Relaxed structures: VOF2

In VOF2, one V atom in 8 was replaced by Al, Cr or Fe. All runs used one cell of 32 atoms, in which the atoms and the lattice relaxed.

VOF2 (Cc), spin-polarized, relaxed in PBEsol:
{"group": "Cc", "cell": {"a": 9.163, "b": 5.247, "c": 5.247, "beta": 124.83}, "sites": [["F", "4a", 0.4632, 0.4392, 0.7748], ["F", "4a", 0.4659, 0.061, 0.1556], ["O", "4a", 0.2165, 0.2476, 0.2174], ["V", "4a", 0.0022, 0.2497, 0.0029]]}

VOF2 (Cc), spin-polarized, relaxed in r2SCAN:
{"group": "Cc", "cell": {"a": 9.21, "b": 5.262, "c": 5.262, "beta": 124.73}, "sites": [["F", "4a", 0.4625, 0.4407, 0.7725], ["F", "4a", 0.4662, 0.0595, 0.1574], ["O", "4a", 0.2156, 0.2466, 0.2163], ["V", "4a", 0.0037, 0.2495, 0.0045]]}

VOF2 (Cc), spin-polarized, relaxed in HSE06:
{"group": "Cc", "cell": {"a": 9.284, "b": 5.307, "c": 5.307, "beta": 124.82}, "sites": [["F", "4a", 0.4632, 0.4522, 0.7618], ["F", "4a", 0.4663, 0.0479, 0.1692], ["O", "4a", 0.213, 0.247, 0.2133], ["V", "4a", 0.0054, 0.2495, 0.0063]]}

VOF2 (Cc), spin-polarized, relaxed in HISS:
{"group": "Cc", "cell": {"a": 9.216, "b": 5.309, "c": 5.309, "beta": 125.14}, "sites": [["F", "4a", 0.4636, 0.4549, 0.7594], ["F", "4a", 0.4666, 0.0451, 0.1723], ["O", "4a", 0.2133, 0.2471, 0.2136], ["V", "4a", 0.0044, 0.2496, 0.0053]]}

Al substituting for V in VOF2 (Cc), 1 in 8, spin-polarized, relaxed in PBEsol:
32
Lattice="3.0317 5.2632 -4.3026 3.0303 -5.2633 -4.3036 -9.0065 -0.0011 0.0777" pbc="T T T"
F 0.785 0.194 -7.816
F 4.952 0.327 -7.429
V 4.373 -1.318 -6.572
V 0.051 1.319 -6.407
F 3.769 2.319 -5.768
F 3.79 -2.961 -5.72
F -0.766 -0.251 -5.714
O -3.178 -1.302 -5.469
O 1.369 1.334 -5.48
F -1.095 -2.91 -5.299
F 3.414 -0.284 -5.237
F -1.042 2.439 -5.25
V -1.607 -1.316 -4.355
Al -1.55 3.948 -4.315
V -5.967 -3.952 -4.213
V -5.965 1.311 -4.214
F 2.25 -2.323 -3.621
F 2.297 2.913 -3.608
F -2.303 0.28 -3.544
O -0.25 -1.33 -3.39
O -4.654 -3.965 -3.278
O -4.651 1.297 -3.282
O -0.062 3.933 -3.26
F -2.524 2.892 -3.155
F -2.632 -2.382 -3.127
F 1.873 0.31 -3.128
V 1.489 -1.315 -2.166
V -2.98 1.319 -2.104
F -3.795 -0.259 -1.305
O -1.663 1.332 -1.175
O -6.184 -1.303 -1.147
F 0.36 -0.31 -0.971

Al substituting for V in VOF2 (Cc), 1 in 8, spin-polarized, relaxed in r2SCAN:
32
Lattice="3.0263 5.2566 -4.3006 3.0273 -5.2569 -4.3001 -9.0388 0.001 0.0462" pbc="T T T"
F 0.778 0.197 -7.834
F 4.933 0.321 -7.425
V 4.372 -1.316 -6.565
V 0.036 1.32 -6.412
F 3.774 2.309 -5.771
F 3.779 -2.953 -5.728
F -0.791 -0.271 -5.749
O -3.255 -1.295 -5.518
O 1.347 1.34 -5.486
F -1.147 -2.921 -5.308
F -1.077 2.436 -5.253
F 3.397 -0.29 -5.25
V -1.599 -1.314 -4.347
Al -1.55 3.944 -4.313
V -5.998 -3.946 -4.239
V -5.997 1.31 -4.24
F 2.259 -2.31 -3.617
F -2.318 0.298 -3.581
F 2.288 2.916 -3.604
O -0.264 -1.333 -3.402
O -4.691 -3.965 -3.312
O -4.689 1.291 -3.316
O -0.07 3.924 -3.268
F -2.542 2.904 -3.166
F -2.676 -2.356 -3.138
F 1.867 0.315 -3.117
V -7.517 -1.312 -2.093
V -2.991 1.319 -2.112
F -3.81 -0.272 -1.319
O -6.197 -1.295 -1.157
O -1.682 1.334 -1.183
F 0.353 -0.319 -0.968

Al substituting for V in VOF2 (Cc), 1 in 8, spin-polarized, relaxed in HSE06:
32
Lattice="3.0434 5.2884 -4.3238 3.048 -5.2889 -4.3212 -9.105 0.004 0.0395" pbc="T T T"
F 0.759 0.15 -7.835
F 4.968 0.266 -7.476
V 4.391 -1.322 -6.606
V 0.039 1.326 -6.441
F 3.771 -2.912 -5.767
F -0.854 -0.227 -5.755
F 3.775 2.372 -5.768
O -3.367 -1.308 -5.599
O 1.334 1.338 -5.517
F -1.145 -2.887 -5.382
F 3.437 -0.278 -5.336
F -1.058 2.499 -5.315
V -6.04 -3.964 -4.268
V -1.546 -1.323 -4.327
V -6.042 1.323 -4.269
Al -1.553 3.968 -4.33
F 2.26 -2.361 -3.589
F -2.371 0.248 -3.571
F 2.255 2.924 -3.587
O -4.742 -3.979 -3.36
O -0.238 -1.337 -3.413
O -4.744 1.306 -3.361
O -0.064 3.955 -3.289
F -2.664 -2.413 -3.196
F 1.92 0.271 -3.15
F -2.522 2.878 -3.215
V -7.535 -1.316 -2.083
V -3.007 1.326 -2.118
F -3.868 -0.229 -1.29
O -6.237 -1.306 -1.155
O -1.714 1.339 -1.192
F 0.393 -0.281 -1.007

Cr substituting for V in VOF2 (Cc), 1 in 8, spin-polarized, relaxed in PBEsol:
32
Lattice="3.0689 5.2723 -4.2274 2.9445 -5.2855 -4.3314 -8.9138 -0.1038 0.0921" pbc="T T T"
F 0.682 0.242 -7.916
F 4.729 0.295 -7.511
O 2.784 -1.38 -7.392
O -1.734 1.191 -7.294
V 4.315 -1.337 -6.514
V 0.108 1.262 -6.391
O -3.03 -1.371 -5.615
F -0.538 -0.354 -5.599
O 1.54 1.328 -5.646
F 3.928 2.323 -5.564
F -5.021 -3.065 -5.468
F -0.95 -3.012 -5.153
F 3.524 -0.29 -5.094
F -0.858 2.262 -5.052
V -1.597 -1.38 -4.341
Cr -1.497 3.902 -4.28
V -5.982 -4.084 -4.169
V -5.916 1.211 -4.121
F 2.048 -2.37 -3.696
F -2.395 0.255 -3.65
F 2.134 2.894 -3.637
F -2.791 -2.432 -3.225
O -0.367 -1.368 -3.206
F 1.704 0.294 -3.229
F -2.667 2.879 -3.14
O -4.735 1.215 -3.02
V 1.431 -1.32 -2.195
V -2.896 1.271 -2.114
O -1.465 1.336 -1.365
O -6.029 -1.369 -1.32
F -3.501 -0.37 -1.301
F 0.485 -0.308 -0.85

Cr substituting for V in VOF2 (Cc), 1 in 8, spin-polarized, relaxed in r2SCAN:
32
Lattice="3.0754 5.2956 -4.1184 2.8441 -5.2953 -4.2802 -8.8149 -0.1947 0.0624" pbc="T T T"
F 0.525 0.195 -7.874
F 4.563 0.311 -7.414
O 2.651 -1.37 -7.127
O -1.833 1.17 -7.025
V 4.218 -1.329 -6.377
V 0.134 1.225 -6.294
O -2.943 -1.462 -5.66
O 1.621 1.28 -5.694
F -0.46 -0.392 -5.46
F -4.912 -3.163 -5.339
F -4.841 2.139 -5.324
F -0.843 -3.057 -4.998
F -0.712 2.235 -4.878
F -5.227 -0.484 -4.817
V -1.616 -1.422 -4.292
Cr -1.457 3.874 -4.201
V -5.974 -4.181 -4.104
V -5.858 1.146 -4.023
F 1.866 -2.38 -3.744
F -2.501 0.212 -3.686
F 2.011 2.914 -3.635
F -2.873 -2.492 -3.251
F 1.573 0.311 -3.228
F -2.704 2.839 -3.152
O -0.488 -1.368 -3.058
O -4.792 1.187 -2.826
V 1.386 -1.323 -2.184
V -2.821 1.231 -2.099
O -5.921 -1.463 -1.483
O -1.33 1.277 -1.506
F -3.382 -0.41 -1.242
F -8.235 -0.516 -0.671

Fe substituting for V in VOF2 (Cc), 1 in 8, spin-polarized, relaxed in PBEsol:
32
Lattice="3.0561 5.2999 -4.33 3.0499 -5.3001 -4.3347 -9.1438 -0.0052 0.0276" pbc="T T T"
F 0.671 0.3 -7.906
F 4.999 0.293 -7.514
V 4.487 -1.325 -6.56
V 0.03 1.324 -6.467
F -0.809 -0.253 -5.762
F 3.767 2.381 -5.774
F 3.798 -2.947 -5.733
O -3.268 -1.318 -5.563
O 1.349 1.336 -5.546
F -1.122 -2.918 -5.351
F -1.111 2.345 -5.376
F 3.466 -0.251 -5.298
V -1.597 -1.328 -4.368
V -6.079 -3.983 -4.29
V -6.076 1.318 -4.287
Fe -1.5 3.971 -4.299
F 2.221 -2.384 -3.62
F -2.361 0.264 -3.593
F 2.281 2.901 -3.613
O -4.778 -3.993 -3.354
O -0.277 -1.336 -3.423
O -4.775 1.308 -3.353
O -0.061 3.959 -3.265
F -2.674 -2.404 -3.183
F 1.899 0.267 -3.194
F -2.701 2.869 -3.158
V -7.616 -1.329 -2.135
V -3.022 1.325 -2.135
F -3.843 -0.225 -1.461
O -6.303 -1.315 -1.221
O -1.701 1.34 -1.217
F 0.387 -0.268 -1.016

Fe substituting for V in VOF2 (Cc), 1 in 8, spin-polarized, relaxed in r2SCAN:
32
Lattice="3.0535 5.2962 -4.3273 3.0488 -5.2968 -4.3314 -9.1715 -0.0039 0.0041" pbc="T T T"
F 0.675 0.303 -7.93
F 4.992 0.303 -7.496
V 4.488 -1.325 -6.553
V 0.019 1.324 -6.469
F -0.826 -0.267 -5.787
F 3.763 2.366 -5.784
F 3.798 -2.955 -5.741
O -3.307 -1.318 -5.585
O 1.331 1.334 -5.552
F -1.154 -2.93 -5.352
F -1.138 2.342 -5.359
F 3.456 -0.263 -5.287
V -1.604 -1.327 -4.371
V -6.1 -3.979 -4.304
V -6.097 1.318 -4.302
Fe -1.511 3.969 -4.305
F 2.225 -2.371 -3.631
F -2.373 0.278 -3.619
F 2.285 2.911 -3.619
O -4.802 -3.988 -3.375
O -0.291 -1.334 -3.433
O -4.799 1.31 -3.374
O -0.067 3.959 -3.272
F -2.701 -2.386 -3.184
F 1.891 0.28 -3.184
F -2.708 2.894 -3.159
V -7.64 -1.327 -2.153
V -3.032 1.324 -2.141
F -3.855 -0.251 -1.473
O -6.333 -1.316 -1.24
O -1.719 1.336 -1.224
F 0.375 -0.278 -1.008

Fe substituting for V in VOF2 (Cc), 1 in 8, spin-polarized, relaxed in HSE06:
32
Lattice="3.0757 5.3347 -4.3589 3.0715 -5.3339 -4.3609 -9.2281 -0.0035 0.0118" pbc="T T T"
F 0.682 0.251 -7.94
F 5.036 0.215 -7.564
V 4.48 -1.333 -6.627
V 0.039 1.335 -6.501
F 3.813 -2.884 -5.771
F -0.86 -0.238 -5.795
F 3.772 2.431 -5.782
O -3.413 -1.325 -5.681
O 1.342 1.345 -5.588
F -1.148 -2.907 -5.416
F 3.53 -0.248 -5.402
F -1.104 2.415 -5.412
V -1.549 -1.336 -4.354
V -6.137 -4.006 -4.329
V -6.135 1.329 -4.328
Fe -1.534 3.999 -4.344
F 2.223 -2.433 -3.611
F -2.408 0.239 -3.62
F 2.247 2.916 -3.571
O -4.853 -4.014 -3.412
O -0.259 -1.344 -3.433
O -4.851 1.319 -3.411
O -0.049 3.988 -3.284
F -2.697 -2.433 -3.241
F 1.94 0.235 -3.238
F -2.674 2.88 -3.211
V -7.667 -1.335 -2.148
V -3.034 1.335 -2.142
F -3.894 -0.216 -1.423
O -6.372 -1.324 -1.242
O -1.73 1.346 -1.23
F 0.413 -0.234 -1.048

Fe substituting for V in VOF2 (Cc), 1 in 8, spin-polarized, relaxed in HISS:
32
Lattice="3.0759 5.335 -4.3589 3.0762 -5.3349 -4.3586 -9.169 0.0003 0.0586" pbc="T T T"
F 0.714 0.239 -7.903
F 5.071 0.2 -7.559
V 4.483 -1.334 -6.626
V 0.063 1.334 -6.481
F 3.8 -2.867 -5.76
F -0.844 -0.221 -5.763
F 3.754 2.45 -5.772
O -3.364 -1.333 -5.634
O 1.355 1.334 -5.568
F -1.101 -2.891 -5.398
F 3.55 -0.232 -5.407
F -1.06 2.429 -5.392
V -6.075 -4.001 -4.284
V -1.52 -1.334 -4.333
V -6.076 1.334 -4.284
Fe -1.521 4.001 -4.334
F 2.219 -2.452 -3.593
F -2.383 0.224 -3.581
F 2.244 2.9 -3.554
O -4.793 -4.001 -3.38
O -0.232 -1.334 -3.425
O -4.793 1.334 -3.379
O -0.024 4.001 -3.279
F -2.639 -2.446 -3.217
F 1.969 0.217 -3.24
F -2.617 2.871 -3.183
V -7.617 -1.333 -2.106
V -3.013 1.334 -2.122
F -3.881 -0.203 -1.394
O -6.332 -1.333 -1.198
O -1.721 1.334 -1.209
F 0.428 -0.215 -1.06
